B6P5N (P31m)

This crystal was derived from BN (P63mc) by replacing 83.3% of the N by P in an ordered pattern.

The geometry is from PBE (our DFT code, 420 eV cutoff) under symmetry constraints. Single-point runs followed with the hybrid HSE06@PBE (GPAW). Values from the machine-learned potential MACE-MPA-0 follow a separate relaxation.

Computing times, on virtual CPUs of a shared Intel Xeon (Granite Rapids) server
Method | k-points | One run
PBE (our DFT code) | 6×6×6 | 28 s on 1 CPU
r2SCAN+D4 (our DFT code) | 6×6×6 | 28 s on 1 CPU
HSE06@PBE (GPAW) | 3×4×4 | not given
MACE-MPA-0 | n/a | under 1 s on 1 CPU
One run is the wall time to compute the 12-atom cell from scratch, at fixed geometry with those k-points, plus any analysis of its bands, orbitals and charges, which differs between methods.

The HSE06@PBE k-mesh misses a band edge, which was reached by a step of 0.44 eV along the PBE bands. The formation energy's elemental references include orthorhombic P.

{"space_group": "P31m (No. 157)", "abc_angstrom": [5.367, 5.367, 5.136], "angles": [90, 90, 120], "sites": [["B", "3c", 0, 0.7159, 0.9882], ["B", "2b", 0.3333, 0.6667, 0.4904], ["B", "1a", 0, 0, 0.5553], ["P", "3c", 0, 0.6798, 0.3764], ["P", "2b", 0.3333, 0.6667, 0.871], ["N", "1a", 0, 0, 0.8779]]}

Method | Band gap (eV) | Formation energy (eV/atom) | Volume per atom (Å³) | Bulk modulus (GPa)
PBE | 0.88 | −0.371 | 10.68 | 182
HSE06@PBE | 1.68 | n/a | n/a | n/a
MACE-MPA-0 | n/a | −0.330 | 11.16 | 155

In PBE the gap is indirect; the valence edge is mainly B p and P p; the conduction edge is mainly B p and B s. The tight-binding model GFN1-xTB disagrees on the band gap, giving 2.44 eV.

At 0 K, PBE finds no imaginary vibration at the zone centre. Its PBE energy of mixing from BN and BP in the P63mc structure is +171 meV/atom.